Relaxed structures: Ga2SbBi

One point defect at a time was put into Ga2SbBi: Ga vacancy (next to 1 Bi and 3 Sb); Ga vacancy (next to 3 Bi and 1 Sb); Bi vacancy. The perfect cell has 28 atoms. Its lattice was held, and the atoms relaxed.

A neutral Ga vacancy (next to 1 Bi and 3 Sb) in Ga2SbBi (R3m), 28-atom cell, relaxed in PBE:
{"group": "R3", "cell": {"a": 11.84, "c": 21.955}, "sites": [["Bi", "3a", 0, 0, 0.9778], ["Bi", "9b", 0.0458, 0.2365, 0.6661], ["Bi", "9b", 0.1429, 0.7179, 0], ["Ga", "3a", 0, 0, 0.378], ["Ga", "9b", 0.0415, 0.2231, 0.043], ["Ga", "9b", 0.0555, 0.244, 0.537], ["Ga", "9b", 0.1352, 0.7125, 0.8712], ["Ga", "9b", 0.1405, 0.7126, 0.3832], ["Sb", "3a", 0, 0, 0.5007], ["Sb", "9b", 0.0453, 0.2367, 0.1668], ["Sb", "9b", 0.1602, 0.7091, 0.5061]]}

A neutral Ga vacancy (next to 3 Bi and 1 Sb) in Ga2SbBi (R3m), 28-atom cell, relaxed in PBE:
{"group": "R3", "cell": {"a": 11.84, "c": 21.955}, "sites": [["Bi", "3a", 0, 0, 0.5708], ["Bi", "9b", 0.0508, 0.2398, 0.238], ["Bi", "9b", 0.1729, 0.7048, 0.5756], ["Ga", "3a", 0, 0, 0.4431], ["Ga", "9b", 0.0442, 0.2302, 0.1094], ["Ga", "9b", 0.0604, 0.248, 0.6135], ["Ga", "9b", 0.1371, 0.7195, 0.9484], ["Ga", "9b", 0.1429, 0.7132, 0.4477], ["Sb", "3a", 0, 0, 0.0597], ["Sb", "9b", 0.047, 0.2377, 0.7376], ["Sb", "9b", 0.1418, 0.7155, 0.0723]]}

A neutral Bi vacancy in Ga2SbBi (R3m), 28-atom cell, relaxed in PBE:
{"group": "R3", "cell": {"a": 11.84, "c": 21.955}, "sites": [["Bi", "9b", 0.0602, 0.2576, 0.6679], ["Bi", "9b", 0.147, 0.7357, 0.0047], ["Ga", "3a", 0, 0, 0.3794], ["Ga", "3a", 0, 0, 0.8503], ["Ga", "9b", 0.0308, 0.1674, 0.0434], ["Ga", "9b", 0.0465, 0.2406, 0.5404], ["Ga", "9b", 0.1456, 0.7229, 0.373], ["Ga", "9b", 0.1469, 0.7143, 0.8785], ["Sb", "3a", 0, 0, 0.5029], ["Sb", "9b", 0.0471, 0.2331, 0.1663], ["Sb", "9b", 0.1362, 0.7131, 0.4981]]}
